Relaxed structures: CdGeP2

In CdGeP2, a fraction x of the Cd atoms was replaced by Pb. Every composition used one cell of 8 atoms with 2 of these sites, and the atoms and the lattice relaxed.

CdGeP2 (I-42d), relaxed in MS-B86bl (VASP):
{"group": "I-42d", "cell": {"a": 5.78, "c": 10.897}, "sites": [["Cd", "4a", 0, 0, 0], ["Ge", "4b", 0, 0, 0.5], ["P", "8d", 0.2162, 0.75, 0.625]]}

CdGeP2 (I-42d), relaxed in HSEsol (our DFT code):
{"group": "I-42d", "cell": {"a": 5.703, "c": 10.763}, "sites": [["Cd", "4a", 0, 0, 0], ["Ge", "4b", 0, 0, 0.5], ["P", "8d", 0.2175, 0.75, 0.625]]}

CdPbGe2P4 (I-4), unstable to distortion according to a learned potential, relaxed in PBEsol (our DFT code):
{"group": "I-4", "cell": {"a": 6.291, "c": 9.343}, "sites": [["Cd", "2a", 0, 0, 0], ["Ge", "2b", 0, 0, 0.5], ["Ge", "2d", 0, 0.5, 0.75], ["P", "8g", 0.1995, 0.7344, 0.6146], ["Pb", "2c", 0, 0.5, 0.25]]}

CdPbGe2P4 (I-4), unstable to distortion according to a learned potential, relaxed in MS-B86bl (VASP):
{"group": "I-4", "cell": {"a": 6.213, "c": 10.181}, "sites": [["Cd", "2a", 0, 0, 0], ["Ge", "2b", 0, 0, 0.5], ["Ge", "2d", 0, 0.5, 0.75], ["P", "8g", 0.1943, 0.7354, 0.6166], ["Pb", "2c", 0, 0.5, 0.25]]}

CdPbGe2P4 (I-4), unstable to distortion according to a learned potential, relaxed in HSEsol (our DFT code):
{"group": "I-4", "cell": {"a": 6.197, "c": 9.685}, "sites": [["Cd", "2a", 0, 0, 0], ["Ge", "2b", 0, 0, 0.5], ["Ge", "2d", 0, 0.5, 0.75], ["P", "8g", 0.1955, 0.735, 0.6157], ["Pb", "2c", 0, 0.5, 0.25]]}

CdPbGe2P4 (I-4), unstable to distortion according to a learned potential, relaxed in HSE06 (our DFT code):
{"group": "I-4", "cell": {"a": 6.187, "c": 10.103}, "sites": [["Cd", "2a", 0, 0, 0], ["Ge", "2b", 0, 0, 0.5], ["Ge", "2d", 0, 0.5, 0.75], ["P", "8g", 0.1942, 0.7355, 0.6164], ["Pb", "2c", 0, 0.5, 0.25]]}

PbGeP2 (I-42d), unstable to distortion according to a learned potential, relaxed in HSEsol (our DFT code):
{"group": "I-42d", "cell": {"a": 6.749, "c": 8.044}, "sites": [["Ge", "4b", 0, 0, 0.5], ["P", "8d", 0.1788, 0.75, 0.625], ["Pb", "4a", 0, 0, 0]]}
